Relaxed structures: HfZrAs3Se

In strained HfZrAs3Se, one As atom in 12 (5-fold site) was replaced by Si or P. All runs used one cell of 24 atoms, in which the atoms and the lattice normal to the strained plane relaxed.

HfZrAs3Se (Cmm2), under +3% of biaxial strain in the (110) plane (on the ordered crystal's own axes), relaxed in LDA:
{"group": "Cmm2", "cell": {"a": 5.201, "b": 5.436, "c": 8.144}, "sites": [["As", "2b", 0, 0.5, 0.3815], ["As", "4c", 0.25, 0.25, 0.9976], ["Hf", "2b", 0, 0.5, 0.737], ["Se", "2a", 0, 0, 0.6215], ["Zr", "2a", 0, 0, 0.2648]]}

Si substituting for As (5-fold site) in HfZrAs3Se (Cmm2), under +3% of biaxial strain in the (110) plane (on the ordered crystal's own axes), 1 in 12, relaxed in LDA:
{"group": "Fmm2", "cell": {"a": 10.379, "b": 10.872, "c": 16.289}, "sites": [["As", "4a", 0, 0, 0.0581], ["As", "8b", 0.25, 0.25, 0.0592], ["As", "16e", 0.1251, 0.1257, 0.7508], ["As", "16e", 0.1253, 0.126, 0.2512], ["Hf", "4a", 0, 0, 0.3806], ["Hf", "4a", 0, 0, 0.8812], ["Hf", "8b", 0.25, 0.25, 0.3826], ["Se", "8c", 0, 0.2474, 0.4404], ["Se", "8d", 0.248, 0, 0.4405], ["Si", "4a", 0, 0, 0.5587], ["Zr", "8c", 0, 0.2484, 0.6168], ["Zr", "8d", 0.2497, 0, 0.6172]]}

P substituting for As (5-fold site) in HfZrAs3Se (Cmm2), under +3% of biaxial strain in the (110) plane (on the ordered crystal's own axes), 1 in 12, relaxed in LDA:
{"group": "Fmm2", "cell": {"a": 10.37, "b": 10.872, "c": 16.289}, "sites": [["As", "4a", 0, 0, 0.0594], ["As", "8b", 0.25, 0.25, 0.0588], ["As", "16e", 0.1247, 0.1248, 0.7515], ["As", "16e", 0.1248, 0.1246, 0.2508], ["Hf", "4a", 0, 0, 0.3835], ["Hf", "4a", 0, 0, 0.8822], ["Hf", "8b", 0.25, 0.25, 0.3811], ["P", "4a", 0, 0, 0.5603], ["Se", "8c", 0, 0.2495, 0.4394], ["Se", "8d", 0.2498, 0, 0.4395], ["Zr", "8c", 0, 0.2475, 0.617], ["Zr", "8d", 0.2467, 0, 0.6168]]}
